Relaxed structures: Ga7AlSe5S3

Shear strain was applied to Ga7AlSe5S3 between [1-100] and [11-20]. The strain is the decrease of the right angle between them, in hundredths of a radian. Indices refer to the conventional cell of the ordered crystal (P3m1). Only the atoms relaxed in the strained cells.

Ga7AlSe5S3 (P3m1), +2.25% shear strain between [1-100] and [11-20], relaxed in HSE06+D3 (VASP):
16
Lattice="3.215 1.8802 0 -3.1736 1.8083 0 0 0 32.3997" pbc="T T T"
Ga -1.044 1.844 1.143
Se 0.042 3.685 2.33
Se -1.044 1.828 5.76
Ga 1.085 1.867 6.942
Ga 1.087 1.864 9.394
S -1.042 1.828 10.412
Se 1.085 1.871 13.787
Ga -1.044 1.831 14.969
Ga -1.045 1.83 17.414
Se 1.085 1.87 18.602
Se -1.045 1.829 22.066
Al 0.041 3.669 23.222
Ga 0.042 3.673 25.724
S -1.044 1.828 26.75
S 0.041 3.683 30.079
Ga -1.045 1.838 31.091

Ga7AlSe5S3 (P3m1), +2.25% shear strain between [1-100] and [11-20], relaxed in rev-vdW-DF2 (VASP):
16
Lattice="3.2399 1.8947 0 -3.1981 1.8223 0 0 0 31.7643" pbc="T T T"
Ga -1.053 1.846 1.133
Se 0.041 3.7 2.348
Se -1.051 1.842 5.556
Ga 1.095 1.881 6.765
Ga 1.095 1.873 9.218
S -1.051 1.838 10.261
Se 1.093 1.889 13.451
Ga -1.052 1.849 14.661
Ga -1.052 1.849 17.108
Se 1.094 1.889 18.325
Se -1.052 1.852 21.576
Al 0.042 3.707 22.757
Ga 0.042 3.712 25.261
S -1.052 1.853 26.312
S 0.041 3.7 29.412
Ga -1.053 1.841 30.445

Ga7AlSe5S3 (P3m1), +2.25% shear strain between [1-100] and [11-20], relaxed in r2SCAN+D3(BJ) (VASP):
16
Lattice="3.2133 1.8792 0 -3.1719 1.8073 0 0 0 31.7711" pbc="T T T"
Ga -1.038 1.844 1.112
Se -3.166 1.804 2.302
Se -1.038 1.834 5.599
Ga 1.09 1.873 6.783
Ga 1.091 1.867 9.216
S -1.038 1.831 10.239
Se 1.079 1.861 13.489
Ga -1.049 1.821 14.674
Ga -1.049 1.821 17.1
Se 1.079 1.861 18.291
Se -1.048 1.828 21.62
Al 0.037 3.667 22.776
Ga 0.038 3.674 25.264
S -1.048 1.83 26.295
S 0.045 3.682 29.437
Ga -1.04 1.839 30.45

Ga7AlSe5S3 (P3m1), +4.5% shear strain between [1-100] and [11-20], relaxed in HSE06+D3 (VASP):
16
Lattice="3.2358 1.9161 0 -3.1528 1.7724 0 0 0 32.3997" pbc="T T T"
Ga -1.006 1.772 1.139
Se 0.101 3.608 2.327
Se -1.025 1.823 5.749
Ga 1.104 1.902 6.932
Ga 1.103 1.886 9.384
S -1.025 1.816 10.402
Se 1.097 1.931 13.794
Ga -1.031 1.852 14.977
Ga -1.031 1.851 17.423
Se 1.097 1.93 18.61
Se -1.031 1.844 22.072
Al 0.076 3.68 23.227
Ga 3.23 1.917 25.73
S -1.031 1.843 26.755
S 0.101 3.604 30.076
Ga -1.007 1.758 31.087

Ga7AlSe5S3 (P3m1), +4.5% shear strain between [1-100] and [11-20], relaxed in rev-vdW-DF2 (VASP):
16
Lattice="3.2608 1.9309 0 -3.1772 1.786 0 0 0 31.7643" pbc="T T T"
Ga -1.034 1.819 1.134
Se 0.082 3.669 2.349
Se -1.026 1.83 5.556
Ga 1.12 1.91 6.765
Ga 1.12 1.89 9.218
S -1.025 1.819 10.261
Se 1.111 1.932 13.451
Ga -1.034 1.852 14.661
Ga -1.034 1.853 17.108
Se 1.111 1.933 18.325
Se -1.031 1.843 21.576
Al 0.085 3.694 22.757
Ga 0.086 3.708 25.261
S -1.031 1.848 26.312
S 0.081 3.666 29.412
Ga -1.035 1.806 30.446

Ga7AlSe5S3 (P3m1), +4.5% shear strain between [1-100] and [11-20], relaxed in r2SCAN+D3(BJ) (VASP):
16
Lattice="3.2341 1.9151 0 -3.1511 1.7714 0 0 0 31.7711" pbc="T T T"
Ga -1.023 1.771 1.13
Se 0.083 3.607 2.318
Se -1.034 1.822 5.586
Ga 1.093 1.901 6.768
Ga 1.095 1.89 9.199
S -1.032 1.819 10.222
Se 1.116 1.938 13.485
Ga -1.012 1.858 14.67
Ga -1.011 1.859 17.097
Se 1.116 1.938 18.287
Se -1.023 1.829 21.622
Al 0.083 3.664 22.777
Ga 0.081 3.674 25.265
S -1.026 1.829 26.296
S 0.086 3.607 29.456
Ga -1.021 1.763 30.469

Ga7AlSe5S3 (P3m1), +6.75% shear strain between [1-100] and [11-20], relaxed in HSE06+D3 (VASP):
16
Lattice="3.2565 1.952 0 -3.1321 1.7364 0 0 0 32.3997" pbc="T T T"
Ga -0.982 1.684 1.138
Se 0.147 3.517 2.325
Se -0.996 1.791 5.759
Ga 1.132 1.91 6.941
Ga 1.131 1.887 9.392
S -0.995 1.783 10.41
Se 1.105 2.06 13.791
Ga -1.023 1.941 14.973
Ga -1.024 1.943 17.418
Se 1.104 2.061 18.606
Se -1.009 1.827 22.07
Al 0.12 3.659 23.224
Ga 0.12 3.674 25.726
S -1.01 1.826 26.751
S 0.148 3.513 30.075
Ga -0.983 1.666 31.086

Ga7AlSe5S3 (P3m1), +6.75% shear strain between [1-100] and [11-20], relaxed in rev-vdW-DF2 (VASP):
16
Lattice="3.2817 1.9671 0 -3.1562 1.7498 0 0 0 31.7643" pbc="T T T"
Ga -0.995 1.693 1.143
Se 0.142 3.539 2.358
Se -1.007 1.812 5.555
Ga 1.137 1.934 6.763
Ga 1.139 1.911 9.216
S -1.004 1.806 10.258
Se 1.12 2.072 13.444
Ga -1.024 1.952 14.653
Ga -1.024 1.952 17.101
Se 1.12 2.071 18.317
Se -1.016 1.844 21.576
Al 0.122 3.69 22.757
Ga 0.122 3.703 25.261
S -1.017 1.84 26.312
S 0.143 3.534 29.422
Ga -0.996 1.673 30.455

Ga7AlSe5S3 (P3m1), +6.75% shear strain between [1-100] and [11-20], relaxed in r2SCAN+D3(BJ) (VASP):
16
Lattice="3.2548 1.951 0 -3.1304 1.7355 0 0 0 31.7711" pbc="T T T"
Ga -0.976 1.686 1.116
Se 0.152 3.518 2.305
Se -1.005 1.791 5.59
Ga 1.121 1.91 6.773
Ga 1.12 1.896 9.206
S -1.004 1.79 10.229
Se 1.105 2.055 13.492
Ga -1.021 1.936 14.675
Ga -1.021 1.937 17.103
Se 1.105 2.055 18.293
Se -1.005 1.821 21.625
Al 0.124 3.652 22.779
Ga 0.121 3.666 25.267
S -1.008 1.82 26.298
S 0.154 3.517 29.442
Ga -0.975 1.674 30.454
